Crystal record: NaCuClI (P3m1)

This crystal was derived from AgCuBrI (P3m1; itself made from CuI by substitution) by replacing Ag by Na, then replacing Br by Cl.

The geometry is from HSE06 (our DFT code, 420 eV cutoff) under symmetry constraints. Single-point runs followed with G0W0@PBEsol (VASP). Values from r2SCAN (our DFT code) follow a separate relaxation.

Computing times, on virtual CPUs of a shared Intel Xeon server
Method | k-points | One run
HSE06 (our DFT code) | 8×8×4 | 6.4 min on 4 CPUs
r2SCAN (our DFT code) | 8×8×4 | 72 s on 2 CPUs
r2SCAN+D4 (our DFT code) | 8×8×4 | 77 s on 1 CPU
B1WC (VASP) | 5×5×3 | not given
G0W0@PBEsol (VASP) | 3×3×2 | not given
evGW0@PBEsol (VASP) | 3×3×2 | not given
RPA@r2SCAN (VASP) | n/a | not given
One run is the wall time to compute the 4-atom cell from scratch, at fixed geometry with those k-points, plus any analysis of its bands, orbitals and charges, which differs between methods. The RPA's time for a cell covers about twenty starts of its program, on the primitive cell and several k-meshes, which count as one run.

The G0W0@PBEsol gap is rough, as its basis and k-mesh aren't fully converged. Spin-orbit coupling is left out of the properties listed below, though the crystal holds I. The formation energy's elemental references include the I2 molecule.

Band gap (eV): HSE06 gives 2.99, G0W0@PBEsol gives 2.73, r2SCAN gives 1.96
Formation energy (eV/atom): HSE06 gives −1.133, r2SCAN gives −1.120
Volume per atom (Å³): HSE06 gives 29.60, r2SCAN gives 28.73
Harmonic-mean electron mass (m_e): HSE06 gives 0.282, r2SCAN gives 0.264

In HSE06 the gap is direct. The self-consistent evGW0@PBEsol in the program VASP gives a band gap of 3.14 eV. The cohesive energies that follow leave out zero-point motion and spin-orbit coupling. Auxiliary-field quantum Monte Carlo (AFQMC, in our DFT code with VASP) gives a cohesive energy of 3.01 ± 0.05 eV/atom at the HSE06 geometry, while PBEsol gives 2.99, r2SCAN gives 2.92, Hartree-Fock gives 2.01 and the RPA on Hartree-Fock's orbitals gives 2.73.

At 0 K, the machine-learned potential PET-OMat-S finds almost no stiffness against one strain. The RPA's numerical error is about 5 meV per atom in a crystal with a clear gap and 15 in one without, or at times three times that, so it doesn't resolve smaller differences. In RPA@r2SCAN (VASP), at the HSE06 geometry, this crystal's formation energy from the elements is −1.189 eV/atom.

The crystal is trigonal (P3m1). Its primitive cell in JSON:
{"lattice_angstrom": [[4.409, 0.0, 0.0], [-2.2045, 3.8183, 0.0], [0.0, 0.0, 7.0326]], "species": ["Cu", "Cl", "Na", "I"], "fractional": [[0.6667, 0.3333, 0.3538], [0.6667, 0.3333, 0.0144], [0.0, 0.0, 0.9164], [0.0, 0.0, 0.4654]]}